Sr3CrNiO6 (R-3c)

The starting structure is that of Sr3CoZnO6 (R-3c), with Co replaced by Cr, and Zn replaced by Ni.

VASP relaxed the atoms and the lattice in PBE+U, with PBE PAW potentials (O, Cr_pv, Ni_pv, Sr_sv), a 520 eV cutoff, Gaussian smearing of 0.05 eV, U = 3.7 eV on Cr d, U = 6.2 eV on Ni d and 4×4×4 k-points along the computed cell's own vectors. r2SCAN was run once at that geometry, with no U, from the same starting spins. Its potential for Cr has the 3p shell in the core. The spins are collinear and spin–orbit coupling is left out, so no moment has an orbital part. An atom's moment is the part within a sphere round it, so the atoms' moments needn't add up to the cell's. In a test, such moments on V to Ni lay typically 0.2 to 0.4 μB from measured ordered moments. In a test, a search of spin orders like the one below ended with antiparallel spins for three in four known antiferromagnets, and with parallel ones for seven in eight ferromagnets.

Computing times, on virtual CPUs of a shared Intel Xeon server
Method | k-points | Work | Runs | Total CPU time
PBE+U (VASP) | 4×4×4 | 1 cell of 22 atoms, relaxed | 12 | 4.8 h
r2SCAN (VASP) | 4×4×4 | 1 cell of 22 atoms, fixed geometry | 1 | 45 min
A total includes any relaxation, mostly from another method's geometry, and further runs for band edges, spin states, other properties or references, whose cells and meshes can differ.

The PBE+U formation energy is against the pure elements, each relaxed by the same method but with no U on Cr or Ni. It includes the fitted corrections of Wang et al. (2021) that the Materials Project uses: −0.687 eV for each O, −1.999 eV for each Cr and −2.541 eV for each Ni. In a test on known compounds, such values lay typically 0.05 eV per atom from measured enthalpies, and over 0.18 in one case of ten. It doesn't show whether the crystal is stable against other compounds.

Property | Method and value
Net spin moment of the 22-atom cell | PBE+U gives 0.00 μB, r2SCAN gives 0.00 μB
Formation energy | PBE+U gives −2.532 eV/atom
Volume | PBE+U gives 13.47 Å³ per atom

In PBE+U the state given has antiparallel spins that cancel, and a gap at the computed k-points. Its spins started with sizes of 4 μB on Cr and 3 μB on Ni. The crystal was first relaxed from a start with parallel spins, and two other patterns of signs were then tried at that geometry. The lower lay 112 meV per atom of Cr or Ni below the first state, so it was relaxed in its turn and is the one given. The first had parallel spins, with a net moment of 8.00 μB for this cell. An order that wasn't tried may lie lower. The relaxation kept the symmetry of the atoms and their starting spins. Any distortions of under 0.02 Å were then averaged out.

The crystal is trigonal, R-3c (No. 167, hexagonal axes), with a = 9.703 Å, c = 10.903 Å. These and the sites are of the conventional cell, and the computed one has 22 atoms.

Element | Site | Position | Spin moment in PBE+U (μB) | Spin moment in r2SCAN (μB)
O | 36f | 0.1714, 0.1460, 0.1096 | −0.05 | −0.07
Cr | 6b | 0, 0, 0 | 2.03 | 1.99
Ni | 6a | 0, 0, 1/4 | −1.76 | −1.62
Sr | 18e | 0, 0.6377, 1/4 | 0.00 | 0.00